Ti3NbSi2 (Cmmm)

This crystal was built from Ti3MoSi2 (Cmmm; itself made from TiSi by substitution) by replacing Mo by Nb.

How was it computed?
Structure relaxed by r2SCAN in our DFT code. Relaxed separately: PBEsol (our DFT code).

Computing times, on virtual CPUs of a shared AMD EPYC server
Method | k-points | One run
r2SCAN (our DFT code) | 10×10×11 | 63 s on 1 CPU
PBEsol (our DFT code) | 10×10×11 | 45 s on 1 CPU
SCAN (VASP) | 10×10×11 | not given
MS1 (VASP) | 10×10×11 | not given
HSE06 (our DFT code) | 8×8×9 | 67 s on 6 CPUs
One run is the wall time to compute the 6-atom cell from scratch, at fixed geometry with those k-points, plus any analysis of its bands, orbitals and charges, which differs between methods.

The plasma energy is the unscreened one, from the bands' slopes on the Fermi surface, which was sampled on a fine grid of its own, and not on the k-mesh. It is not the plasmon's energy, which is shifted by transitions between bands. Among metals that have been measured, Drude fits to optical data mostly come within 10% of such values for simple and noble metals. They are up to about 40% lower for transition metals and their compounds, and lower still for strongly correlated ones. The mean over directions is a root mean square. The resistivity is only the part that phonons cause in a perfect, ordered crystal, by the Boltzmann equation with harmonic phonons and no thermal expansion. In tests, half of 74 compounds measured 1.1 to 2 times r2SCAN's value, or 1.2 to 2.1 times PBEsol's, in part from their defects. A quarter measured more, carbides often several times as much, and a few about a third less than was computed. With a mean free path under about 3 nm a real metal's resistivity begins to saturate. That is left out, and may be why PBEsol puts titanium's and vanadium's about 25% high. Vanadium's is 60% high in r2SCAN, which makes its coupling too strong. The mean over directions is the inverse of the mean conductivity, and is near a polycrystal's value.

Where are the atoms?
data_Ti3NbSi2
_symmetry_space_group_name_H-M 'Cmmm'
_symmetry_Int_Tables_number 65
_cell_length_a 4.076
_cell_length_b 12.834
_cell_length_c 3.547
_cell_angle_alpha 90
_cell_angle_beta 90
_cell_angle_gamma 90
loop_
_atom_site_label
_atom_site_fract_x
_atom_site_fract_y
_atom_site_fract_z
Si1 0 0.3466 0.5
Ti1 0 0.5 0
Ti2 0 0.1752 0
Nb1 0 0 0.5

What is known of its stability?
At 0 K, r2SCAN finds no imaginary vibration in a supercell of 216 atoms.

What does the calculation predict?
Property | r2SCAN | PBEsol
Formation energy (eV/atom) | −0.572 | −0.610
Volume per atom (Å³) | 15.46 | 15.10
Resistivity from phonons at 300 K (mean over directions), in μΩ cm | 47.8 | 49.0
Drude plasma energy (mean over directions), in eV | 3.49 | 3.43

It has no band gap in r2SCAN, and the states at the Fermi level are mainly Ti d. It has none in HSE06 either.